Relaxed structures: TaCo3

One point defect at a time was put into TaCo3: Ta vacancy; Co-on-Ta antisite. The perfect cell has 32 atoms. Its lattice was held, and the atoms relaxed.

A neutral Co-on-Ta antisite in TaCo3 (Pm-3m), 32-atom cell, spin-polarized, relaxed in PBEsol (VASP):
{"group": "Pm-3m", "cell": {"a": 7.175}, "sites": [["Co", "1a", 0, 0, 0], ["Co", "12i", 0, 0.2433, 0.2433], ["Co", "12j", 0.249, 0.249, 0.5], ["Ta", "1b", 0.5, 0.5, 0.5], ["Ta", "3c", 0, 0.5, 0.5], ["Ta", "3d", 0, 0, 0.5]]}
